Relaxed structures: In3Ga3N5As

In In3Ga3N5As, one N atom in 20 (site 2 of 5) was replaced by C or P. All runs used one cell of 48 atoms, in which the atoms and the lattice relaxed.

In3Ga3N5As (P3m1), relaxed in r2SCAN (our DFT code):
{"group": "P3m1", "cell": {"a": 3.479, "c": 17.38}, "sites": [["As", "1c", "2/3", "1/3", 0.2137], ["Ga", "1a", 0, 0, 0.1449], ["Ga", "1c", "2/3", "1/3", 0.3572], ["Ga", "1c", "2/3", "1/3", 0.6663], ["In", "1a", 0, 0, 0.5137], ["In", "1a", 0, 0, 0.823], ["In", "1c", "2/3", "1/3", 0.9904], ["N", "1a", 0, 0, 0.0351], ["N", "1a", 0, 0, 0.3864], ["N", "1a", 0, 0, 0.6973], ["N", "1c", "2/3", "1/3", 0.5548], ["N", "1c", "2/3", "1/3", 0.867]]}

In3Ga3N5As (P3m1), relaxed in PBEsol (our DFT code):
{"group": "P3m1", "cell": {"a": 3.469, "c": 17.374}, "sites": [["As", "1b", "1/3", "2/3", 0.2143], ["Ga", "1b", "1/3", "2/3", 0.3576], ["Ga", "1b", "1/3", "2/3", 0.6666], ["Ga", "1c", "2/3", "1/3", 0.1445], ["In", "1b", "1/3", "2/3", 0.9901], ["In", "1c", "2/3", "1/3", 0.5136], ["In", "1c", "2/3", "1/3", 0.8229], ["N", "1b", "1/3", "2/3", 0.5549], ["N", "1b", "1/3", "2/3", 0.8669], ["N", "1c", "2/3", "1/3", 0.0347], ["N", "1c", "2/3", "1/3", 0.3866], ["N", "1c", "2/3", "1/3", 0.6975]]}

In3Ga3N5As (P3m1), relaxed in SOGGA (VASP):
{"group": "P3m1", "cell": {"a": 3.459, "c": 17.338}, "sites": [["As", "1c", "2/3", "1/3", 0.7853], ["Ga", "1a", 0, 0, 0.8556], ["Ga", "1c", "2/3", "1/3", 0.3335], ["Ga", "1c", "2/3", "1/3", 0.6422], ["In", "1a", 0, 0, 0.1773], ["In", "1a", 0, 0, 0.4864], ["In", "1c", "2/3", "1/3", 0.01], ["N", "1a", 0, 0, 0.3028], ["N", "1a", 0, 0, 0.6134], ["N", "1a", 0, 0, 0.9652], ["N", "1c", "2/3", "1/3", 0.1332], ["N", "1c", "2/3", "1/3", 0.4451]]}

In3Ga3N5As (P3m1), relaxed in HSE06 (our DFT code):
{"group": "P3m1", "cell": {"a": 3.474, "c": 17.36}, "sites": [["As", "1c", "2/3", "1/3", 0.786], ["Ga", "1a", 0, 0, 0.856], ["Ga", "1c", "2/3", "1/3", 0.3334], ["Ga", "1c", "2/3", "1/3", 0.6421], ["In", "1a", 0, 0, 0.1769], ["In", "1a", 0, 0, 0.4857], ["In", "1c", "2/3", "1/3", 0.0101], ["N", "1a", 0, 0, 0.3024], ["N", "1a", 0, 0, 0.6127], ["N", "1a", 0, 0, 0.9659], ["N", "1c", "2/3", "1/3", 0.1335], ["N", "1c", "2/3", "1/3", 0.4452]]}

In3Ga3N5As (P3m1), relaxed in r2SCAN50+SOC (our DFT code):
{"group": "P3m1", "cell": {"a": 3.449, "c": 17.013}, "sites": [["As", "1c", "2/3", "1/3", 0.2129], ["Ga", "1b", "1/3", "2/3", 0.1464], ["Ga", "1c", "2/3", "1/3", 0.3548], ["Ga", "1c", "2/3", "1/3", 0.6665], ["In", "1b", "1/3", "2/3", 0.5138], ["In", "1b", "1/3", "2/3", 0.8243], ["In", "1c", "2/3", "1/3", 0.992], ["N", "1b", "1/3", "2/3", 0.0344], ["N", "1b", "1/3", "2/3", 0.3866], ["N", "1b", "1/3", "2/3", 0.6977], ["N", "1c", "2/3", "1/3", 0.5539], ["N", "1c", "2/3", "1/3", 0.8668]]}

C substituting for N (site 2 of 5) in In3Ga3N5As (P3m1), 1 in 20, relaxed in r2SCAN (our DFT code):
{"group": "P3m1", "cell": {"a": 6.955, "c": 17.374}, "sites": [["As", "1a", 0, 0, 0.7855], ["As", "3d", 0.5011, 0.0023, 0.785], ["C", "1a", 0, 0, 0.1333], ["Ga", "1a", 0, 0, 0.3329], ["Ga", "1a", 0, 0, 0.6428], ["Ga", "1c", "2/3", "1/3", 0.8563], ["Ga", "3d", 0.0013, 0.5006, 0.3336], ["Ga", "3d", 0.1678, 0.3357, 0.8547], ["Ga", "3d", 0.5001, 0.0002, 0.6425], ["In", "1a", 0, 0, 0.011], ["In", "1c", "2/3", "1/3", 0.1761], ["In", "1c", "2/3", "1/3", 0.4855], ["In", "3d", 0.0017, 0.5008, 0.0112], ["In", "3d", 0.1647, 0.3294, 0.177], ["In", "3d", 0.1666, 0.3331, 0.4851], ["N", "1a", 0, 0, 0.4455], ["N", "1c", "2/3", "1/3", 0.303], ["N", "1c", "2/3", "1/3", 0.613], ["N", "1c", "2/3", "1/3", 0.9654], ["N", "3d", 0.0014, 0.5007, 0.1338], ["N", "3d", 0.1667, 0.3333, 0.6131], ["N", "3d", 0.1676, 0.3353, 0.9631], ["N", "3d", 0.1679, 0.3358, 0.3047], ["N", "3d", 0.5002, 0.0005, 0.446]]}

C substituting for N (site 2 of 5) in In3Ga3N5As (P3m1), 1 in 20, relaxed in PBEsol (our DFT code):
{"group": "P3m1", "cell": {"a": 6.933, "c": 17.383}, "sites": [["As", "1a", 0, 0, 0.785], ["As", "3d", 0.5013, 0.0027, 0.7844], ["C", "1a", 0, 0, 0.1333], ["Ga", "1a", 0, 0, 0.3325], ["Ga", "1a", 0, 0, 0.6422], ["Ga", "1c", "2/3", "1/3", 0.8572], ["Ga", "3d", 0.0012, 0.5006, 0.3333], ["Ga", "3d", 0.168, 0.3359, 0.8554], ["Ga", "3d", 0.5001, 0.0002, 0.6419], ["In", "1a", 0, 0, 0.0115], ["In", "1c", "2/3", "1/3", 0.1763], ["In", "1c", "2/3", "1/3", 0.4856], ["In", "3d", 0.0017, 0.5009, 0.0118], ["In", "3d", 0.1646, 0.3292, 0.1772], ["In", "3d", 0.1665, 0.3331, 0.4852], ["N", "1a", 0, 0, 0.4452], ["N", "1c", "2/3", "1/3", 0.3028], ["N", "1c", "2/3", "1/3", 0.6128], ["N", "1c", "2/3", "1/3", 0.9661], ["N", "3d", 0.0015, 0.5008, 0.134], ["N", "3d", 0.1667, 0.3333, 0.6128], ["N", "3d", 0.1676, 0.3352, 0.9636], ["N", "3d", 0.1678, 0.3356, 0.3044], ["N", "3d", 0.5002, 0.0004, 0.4458]]}

C substituting for N (site 2 of 5) in In3Ga3N5As (P3m1), 1 in 20, relaxed in SOGGA (VASP):
{"group": "P3m1", "cell": {"a": 6.914, "c": 17.342}, "sites": [["As", "1a", 0, 0, 0.7847], ["As", "3d", 0.5015, 0.003, 0.7841], ["C", "1a", 0, 0, 0.1332], ["Ga", "1a", 0, 0, 0.3325], ["Ga", "1a", 0, 0, 0.6421], ["Ga", "1c", "2/3", "1/3", 0.8574], ["Ga", "3d", 0.0011, 0.5006, 0.3334], ["Ga", "3d", 0.1681, 0.3361, 0.8554], ["Ga", "3d", 0.5001, 0.0002, 0.6416], ["In", "1a", 0, 0, 0.0114], ["In", "1c", "2/3", "1/3", 0.1764], ["In", "1c", "2/3", "1/3", 0.4856], ["In", "3d", 0.0018, 0.5009, 0.0119], ["In", "3d", 0.1645, 0.3289, 0.1774], ["In", "3d", 0.1665, 0.333, 0.4852], ["N", "1a", 0, 0, 0.4451], ["N", "1c", "2/3", "1/3", 0.3031], ["N", "1c", "2/3", "1/3", 0.6128], ["N", "1c", "2/3", "1/3", 0.9662], ["N", "3d", 0.0017, 0.5008, 0.1342], ["N", "3d", 0.1667, 0.3333, 0.6129], ["N", "3d", 0.1676, 0.3352, 0.9635], ["N", "3d", 0.1678, 0.3357, 0.3046], ["N", "3d", 0.5002, 0.0004, 0.4457]]}

P substituting for N (site 2 of 5) in In3Ga3N5As (P3m1), 1 in 20, relaxed in r2SCAN (our DFT code):
{"group": "P3m1", "cell": {"a": 7.01, "c": 17.523}, "sites": [["As", "1a", 0, 0, 0.7874], ["As", "3d", 0.504, 0.008, 0.7836], ["Ga", "1a", 0, 0, 0.3357], ["Ga", "1a", 0, 0, 0.644], ["Ga", "1c", "2/3", "1/3", 0.8572], ["Ga", "3d", 0.1721, 0.3442, 0.8501], ["Ga", "3d", 0.5002, 0.0005, 0.6419], ["Ga", "3d", 0.5007, 0.0013, 0.3376], ["In", "1a", 0, 0, 0.986], ["In", "1c", "2/3", "1/3", 0.1777], ["In", "1c", "2/3", "1/3", 0.4878], ["In", "3d", 0.0026, 0.5013, 0.0102], ["In", "3d", 0.1663, 0.3325, 0.4874], ["In", "3d", 0.1785, 0.357, 0.1835], ["N", "1a", 0, 0, 0.4466], ["N", "1c", "2/3", "1/3", 0.3043], ["N", "1c", "2/3", "1/3", 0.6131], ["N", "1c", "2/3", "1/3", 0.9666], ["N", "3d", 0.1665, 0.3331, 0.6137], ["N", "3d", 0.1685, 0.337, 0.3074], ["N", "3d", 0.1723, 0.3446, 0.959], ["N", "3d", 0.5002, 0.0004, 0.1338], ["N", "3d", 0.5003, 0.0006, 0.448], ["P", "1a", 0, 0, 0.1249]]}

P substituting for N (site 2 of 5) in In3Ga3N5As (P3m1), 1 in 20, relaxed in PBEsol (our DFT code):
{"group": "P3m1", "cell": {"a": 6.986, "c": 17.523}, "sites": [["As", "1a", 0, 0, 0.7874], ["As", "3d", 0.5051, 0.0102, 0.783], ["Ga", "1a", 0, 0, 0.3353], ["Ga", "1a", 0, 0, 0.6438], ["Ga", "1c", "2/3", "1/3", 0.8587], ["Ga", "3d", 0.173, 0.3461, 0.8504], ["Ga", "3d", 0.5002, 0.0005, 0.6411], ["Ga", "3d", 0.5007, 0.0013, 0.3373], ["In", "1a", 0, 0, 0.9854], ["In", "1c", "2/3", "1/3", 0.178], ["In", "1c", "2/3", "1/3", 0.4877], ["In", "3d", 0.0029, 0.5015, 0.011], ["In", "3d", 0.1662, 0.3324, 0.4876], ["In", "3d", 0.1781, 0.3563, 0.1836], ["N", "1a", 0, 0, 0.4464], ["N", "1c", "2/3", "1/3", 0.3041], ["N", "1c", "2/3", "1/3", 0.6128], ["N", "1c", "2/3", "1/3", 0.9679], ["N", "3d", 0.1665, 0.333, 0.6136], ["N", "3d", 0.1684, 0.3367, 0.3073], ["N", "3d", 0.1727, 0.3455, 0.9594], ["N", "3d", 0.5002, 0.0004, 0.4479], ["N", "3d", 0.5003, 0.0005, 0.1341], ["P", "1a", 0, 0, 0.1241]]}

P substituting for N (site 2 of 5) in In3Ga3N5As (P3m1), 1 in 20, relaxed in SOGGA (VASP):
{"group": "P3m1", "cell": {"a": 6.964, "c": 17.487}, "sites": [["As", "1a", 0, 0, 0.7875], ["As", "3d", 0.5056, 0.0112, 0.7825], ["Ga", "1a", 0, 0, 0.3354], ["Ga", "1a", 0, 0, 0.6439], ["Ga", "1c", "2/3", "1/3", 0.8593], ["Ga", "3d", 0.1736, 0.3473, 0.8504], ["Ga", "3d", 0.5003, 0.0005, 0.6408], ["Ga", "3d", 0.5007, 0.0014, 0.3373], ["In", "1a", 0, 0, 0.9844], ["In", "1c", "2/3", "1/3", 0.1783], ["In", "1c", "2/3", "1/3", 0.4877], ["In", "3d", 0.0031, 0.5015, 0.0113], ["In", "3d", 0.1662, 0.3323, 0.4876], ["In", "3d", 0.1777, 0.3554, 0.1838], ["N", "1a", 0, 0, 0.4463], ["N", "1c", "2/3", "1/3", 0.3044], ["N", "1c", "2/3", "1/3", 0.6127], ["N", "1c", "2/3", "1/3", 0.9681], ["N", "3d", 0.1665, 0.333, 0.6138], ["N", "3d", 0.1682, 0.3365, 0.3075], ["N", "3d", 0.1731, 0.3463, 0.9592], ["N", "3d", 0.5001, 0.0003, 0.4478], ["N", "3d", 0.5003, 0.0005, 0.1343], ["P", "1a", 0, 0, 0.1232]]}

P substituting for N (site 2 of 5) in In3Ga3N5As (P3m1), 1 in 20, relaxed in HSE06 (our DFT code):
{"group": "P3m1", "cell": {"a": 7.0, "c": 17.511}, "sites": [["As", "1a", 0, 0, 0.7876], ["As", "3d", 0.5046, 0.0092, 0.7836], ["Ga", "1a", 0, 0, 0.3355], ["Ga", "1a", 0, 0, 0.6431], ["Ga", "1c", "2/3", "1/3", 0.8588], ["Ga", "3d", 0.1725, 0.345, 0.851], ["Ga", "3d", 0.5002, 0.0004, 0.6408], ["Ga", "3d", 0.5007, 0.0013, 0.3374], ["In", "1a", 0, 0, 0.9861], ["In", "1c", "2/3", "1/3", 0.1775], ["In", "1c", "2/3", "1/3", 0.4874], ["In", "3d", 0.0027, 0.5013, 0.0109], ["In", "3d", 0.1663, 0.3325, 0.487], ["In", "3d", 0.1784, 0.3568, 0.1834], ["N", "1a", 0, 0, 0.4464], ["N", "1c", "2/3", "1/3", 0.3037], ["N", "1c", "2/3", "1/3", 0.6123], ["N", "1c", "2/3", "1/3", 0.9683], ["N", "3d", 0.1666, 0.3332, 0.6129], ["N", "3d", 0.1685, 0.3369, 0.3069], ["N", "3d", 0.1723, 0.3447, 0.9602], ["N", "3d", 0.5001, 0.0002, 0.1343], ["N", "3d", 0.5003, 0.0006, 0.4478], ["P", "1a", 0, 0, 0.125]]}

P substituting for N (site 2 of 5) in In3Ga3N5As (P3m1), 1 in 20, relaxed in r2SCAN50+SOC (our DFT code):
{"group": "P3m1", "cell": {"a": 6.945, "c": 17.176}, "sites": [["As", "1a", 0, 0, 0.7886], ["As", "3d", 0.5038, 0.0076, 0.7843], ["Ga", "1a", 0, 0, 0.3357], ["Ga", "1a", 0, 0, 0.6463], ["Ga", "1c", "2/3", "1/3", 0.8557], ["Ga", "3d", 0.1721, 0.3442, 0.8486], ["Ga", "3d", 0.5004, 0.0007, 0.644], ["Ga", "3d", 0.5007, 0.0014, 0.3377], ["In", "1a", 0, 0, 0.9838], ["In", "1c", "2/3", "1/3", 0.1763], ["In", "1c", "2/3", "1/3", 0.4879], ["In", "3d", 0.0027, 0.5013, 0.0087], ["In", "3d", 0.1662, 0.3325, 0.4875], ["In", "3d", 0.1782, 0.3563, 0.1824], ["N", "1a", 0, 0, 0.4472], ["N", "1c", "2/3", "1/3", 0.304], ["N", "1c", "2/3", "1/3", 0.613], ["N", "1c", "2/3", "1/3", 0.9672], ["N", "3d", 0.0002, 0.5001, 0.134], ["N", "3d", 0.1665, 0.3329, 0.6136], ["N", "3d", 0.1688, 0.3375, 0.3072], ["N", "3d", 0.1722, 0.3443, 0.9596], ["N", "3d", 0.5003, 0.0006, 0.4489], ["P", "1a", 0, 0, 0.1245]]}
